Relaxed structures: LiC

One point defect at a time was put into LiC: Li vacancy; Li interstitial. The perfect cell has 32 atoms. Its lattice was held, and the atoms relaxed.

LiC (Immm), relaxed in PW91 (GPAW):
{"group": "Immm", "cell": {"a": 3.63, "b": 4.838, "c": 5.381}, "sites": [["C", "4g", 0, 0.1298, 0], ["Li", "4j", 0, 0.5, 0.2382]]}

A neutral Li vacancy in LiC (Immm), 32-atom cell, spin-polarized, relaxed in r2SCAN (VASP):
{"group": "Imm2", "cell": {"a": 7.212, "b": 9.631, "c": 10.689}, "sites": [["C", "4d", 0, 0.1752, 0.0072], ["C", "4d", 0, 0.1852, 0.5005], ["C", "4d", 0, 0.3019, 0.9816], ["C", "4d", 0, 0.3152, 0.5002], ["C", "8e", 0.2465, 0.0649, 0.7522], ["C", "8e", 0.2499, 0.0651, 0.2523], ["Li", "2a", 0, 0, 0.1286], ["Li", "2a", 0, 0, 0.3831], ["Li", "2a", 0, 0, 0.6213], ["Li", "2a", 0, 0, 0.8772], ["Li", "2b", 0, 0.5, 0.3708], ["Li", "2b", 0, 0.5, 0.6195], ["Li", "2b", 0, 0.5, 0.8929], ["Li", "8e", 0.2438, 0.2558, 0.1285], ["Li", "8e", 0.2468, 0.2523, 0.3692]]}

A neutral Li vacancy in LiC (Immm), 32-atom cell, spin-polarized, relaxed in PW91 (GPAW):
{"group": "Imm2", "cell": {"a": 7.259, "b": 9.677, "c": 10.762}, "sites": [["C", "4d", 0, 0.1848, 0.5005], ["C", "4d", 0, 0.1979, 0.0188], ["C", "4d", 0, 0.3147, 0.4995], ["C", "4d", 0, 0.3242, 0.9922], ["C", "8e", 0.2455, 0.4352, 0.2479], ["C", "8e", 0.2499, 0.065, 0.2478], ["Li", "2a", 0, 0, 0.1057], ["Li", "2a", 0, 0, 0.3818], ["Li", "2a", 0, 0, 0.6305], ["Li", "2b", 0, 0.5, 0.1218], ["Li", "2b", 0, 0.5, 0.3782], ["Li", "2b", 0, 0.5, 0.6162], ["Li", "2b", 0, 0.5, 0.872], ["Li", "8e", 0.2439, 0.2452, 0.8707], ["Li", "8e", 0.2484, 0.2479, 0.6313]]}

A neutral Li interstitial in LiC (Immm), 32-atom cell, relaxed in r2SCAN (VASP):
{"group": "Imm2", "cell": {"a": 7.212, "b": 10.689, "c": 9.631}, "sites": [["C", "4c", 0.241, 0.5, 0.6783], ["C", "4c", 0.2413, 0.5, 0.3189], ["C", "4c", 0.2466, 0, 0.6881], ["C", "4c", 0.2467, 0, 0.3091], ["C", "4d", 0, 0.2539, 0.9334], ["C", "4d", 0, 0.2539, 0.064], ["C", "4d", 0, 0.2612, 0.564], ["C", "4d", 0, 0.2613, 0.4332], ["Li", "2b", 0, 0.5, 0.4991], ["Li", "4d", 0, 0.1314, 0.2516], ["Li", "4d", 0, 0.1318, 0.7461], ["Li", "4d", 0, 0.371, 0.7532], ["Li", "4d", 0, 0.3714, 0.2438], ["Li", "8e", 0.2271, 0.1273, 0.9986], ["Li", "8e", 0.2454, 0.1186, 0.4985]]}

A neutral Li interstitial in LiC (Immm), 32-atom cell, relaxed in PBE (VASP):
{"group": "Imm2", "cell": {"a": 7.253, "b": 10.733, "c": 9.658}, "sites": [["C", "4c", 0.2411, 0, 0.681], ["C", "4c", 0.2413, 0, 0.3217], ["C", "4c", 0.2464, 0.5, 0.3122], ["C", "4c", 0.2465, 0.5, 0.6905], ["C", "4d", 0, 0.2386, 0.4358], ["C", "4d", 0, 0.2386, 0.567], ["C", "4d", 0, 0.2461, 0.9358], ["C", "4d", 0, 0.2461, 0.0669], ["Li", "2a", 0, 0, 0.5014], ["Li", "4d", 0, 0.1292, 0.2467], ["Li", "4d", 0, 0.1293, 0.756], ["Li", "4d", 0, 0.3675, 0.2543], ["Li", "4d", 0, 0.3676, 0.7485], ["Li", "8e", 0.2256, 0.3735, 0.0014], ["Li", "8e", 0.2451, 0.382, 0.5014]]}

A neutral Li interstitial in LiC (Immm), 32-atom cell, relaxed in PW91 (GPAW):
{"group": "Imm2", "cell": {"a": 7.259, "b": 10.762, "c": 9.677}, "sites": [["C", "4c", 0.2413, 0, 0.3216], ["C", "4c", 0.2413, 0, 0.6812], ["C", "4c", 0.2463, 0.5, 0.6909], ["C", "4c", 0.2464, 0.5, 0.3118], ["C", "4d", 0, 0.2388, 0.5667], ["C", "4d", 0, 0.2389, 0.436], ["C", "4d", 0, 0.2458, 0.9361], ["C", "4d", 0, 0.2459, 0.0666], ["Li", "2a", 0, 0, 0.5012], ["Li", "4d", 0, 0.1293, 0.7561], ["Li", "4d", 0, 0.1294, 0.2466], ["Li", "4d", 0, 0.3676, 0.7485], ["Li", "4d", 0, 0.3678, 0.2542], ["Li", "8e", 0.2257, 0.3735, 0.0014], ["Li", "8e", 0.2449, 0.3821, 0.5014]]}
